Relaxed structures: Cd3Hg3S2Se4

The amount of Sb in Cd3Hg3S2Se4 was varied, by putting it in place of one Se atom (site 2 of 4) in cells of 36 and 12 atoms. In each cell the atoms and the lattice relaxed.

Sb substituting for Se (site 2 of 4) in Cd3Hg3S2Se4 (P3m1), 8.33% Sb, spin-polarized, relaxed in r2SCAN (VASP):
{"group": "P31m", "cell": {"a": 7.45, "c": 21.255}, "sites": [["Cd", "1a", 0, 0, 0.5177], ["Cd", "2b", "1/3", "2/3", 0.5071], ["Cd", "3c", 0, 0.6614, 0.6662], ["Cd", "3c", 0, 0.6726, 0.9923], ["Hg", "1a", 0, 0, 0.1675], ["Hg", "1a", 0, 0, 0.8314], ["Hg", "2b", "1/3", "2/3", 0.1577], ["Hg", "2b", "1/3", "2/3", 0.8372], ["Hg", "3c", 0, 0.6711, 0.3327], ["S", "3c", 0, 0.6605, 0.546], ["S", "3c", 0, 0.6693, 0.872], ["Sb", "1a", 0, 0, 0.3864], ["Se", "1a", 0, 0, 0.0392], ["Se", "1a", 0, 0, 0.7056], ["Se", "2b", "1/3", "2/3", 0.0328], ["Se", "2b", "1/3", "2/3", 0.3798], ["Se", "2b", "1/3", "2/3", 0.7105], ["Se", "3c", 0, 0.6602, 0.2064]]}

Sb substituting for Se (site 2 of 4) in Cd3Hg3S2Se4 (P3m1), 8.33% Sb, spin-polarized, relaxed in PBEsol (VASP):
{"group": "P31m", "cell": {"a": 7.385, "c": 21.118}, "sites": [["Cd", "1a", 0, 0, 0.518], ["Cd", "2b", "1/3", "2/3", 0.5082], ["Cd", "3c", 0, 0.6618, 0.6661], ["Cd", "3c", 0, 0.6718, 0.9915], ["Hg", "1a", 0, 0, 0.1658], ["Hg", "1a", 0, 0, 0.8321], ["Hg", "2b", "1/3", "2/3", 0.1576], ["Hg", "2b", "1/3", "2/3", 0.8373], ["Hg", "3c", 0, 0.6689, 0.332], ["S", "3c", 0, 0.6608, 0.546], ["S", "3c", 0, 0.6691, 0.8718], ["Sb", "1a", 0, 0, 0.387], ["Se", "1a", 0, 0, 0.0389], ["Se", "1a", 0, 0, 0.7061], ["Se", "2b", "1/3", "2/3", 0.0332], ["Se", "2b", "1/3", "2/3", 0.3804], ["Se", "2b", "1/3", "2/3", 0.7107], ["Se", "3c", 0, 0.6608, 0.2067]]}

Sb substituting for Se (site 2 of 4) in Cd3Hg3S2Se4 (P3m1), 8.33% Sb, spin-polarized, relaxed in LDA (CP2K):
{"group": "P31m", "cell": {"a": 7.315, "c": 20.968}, "sites": [["Cd", "1a", 0, 0, 0.4835], ["Cd", "2b", "1/3", "2/3", 0.4925], ["Cd", "3c", 0, 0.6618, 0.3336], ["Cd", "3c", 0, 0.6718, 0.0083], ["Hg", "1a", 0, 0, 0.1679], ["Hg", "1a", 0, 0, 0.8344], ["Hg", "2b", "1/3", "2/3", 0.1628], ["Hg", "2b", "1/3", "2/3", 0.8422], ["Hg", "3c", 0, 0.6671, 0.6683], ["S", "3c", 0, 0.6612, 0.4539], ["S", "3c", 0, 0.6692, 0.1282], ["Sb", "1a", 0, 0, 0.6139], ["Se", "1a", 0, 0, 0.2933], ["Se", "1a", 0, 0, 0.9606], ["Se", "2b", "1/3", "2/3", 0.2887], ["Se", "2b", "1/3", "2/3", 0.6199], ["Se", "2b", "1/3", "2/3", 0.9664], ["Se", "3c", 0, 0.6608, 0.7932]]}

Sb substituting for Se (site 2 of 4) in Cd3Hg3S2Se4 (P3m1), 25% Sb, spin-polarized, relaxed in r2SCAN (VASP):
12
Lattice="4.2813 0 0 -2.1406 3.7077 0 0 0 21.7558" pbc="T T T"
Cd 0 2.472 0.222
S 0 2.472 2.763
Hg 2.141 1.236 3.573
Se 2.141 1.236 6.247
Cd 0 2.472 7.181
S 0 2.472 9.729
Cd 2.141 1.236 10.529
Sb 2.141 1.236 13.388
Hg 0 2.472 14.721
Se 0 2.472 17.364
Hg 2.141 1.236 18.38
Se 2.141 1.236 21.035

Sb substituting for Se (site 2 of 4) in Cd3Hg3S2Se4 (P3m1), 25% Sb, spin-polarized, relaxed in PBEsol (VASP):
12
Lattice="4.2383 0 0 -2.1191 3.6705 0 0 0 21.6435" pbc="T T T"
Cd 0 2.447 0.234
S 0 2.447 2.751
Hg 2.119 1.223 3.554
Se 2.119 1.223 6.208
Cd 0 2.447 7.148
S 0 2.447 9.676
Cd 2.119 1.223 10.466
Sb 2.119 1.223 13.298
Hg 0 2.447 14.66
Se 0 2.447 17.272
Hg 2.119 1.223 18.296
Se 2.119 1.223 20.925

Sb substituting for Se (site 2 of 4) in Cd3Hg3S2Se4 (P3m1), 25% Sb, spin-polarized, relaxed in LDA (CP2K):
12
Lattice="4.2006 0 0 -2.1003 3.6378 0 0 0 21.4788" pbc="T T T"
Cd 0 2.425 0.228
S 0 2.425 2.732
Hg 2.1 1.213 3.526
Se 2.1 1.213 6.151
Cd 0 2.425 7.088
S 0 2.425 9.602
Cd 2.1 1.213 10.403
Sb 2.1 1.213 13.202
Hg 0 2.425 14.553
Se 0 2.425 17.141
Hg 2.1 1.213 18.155
Se 2.1 1.213 20.759
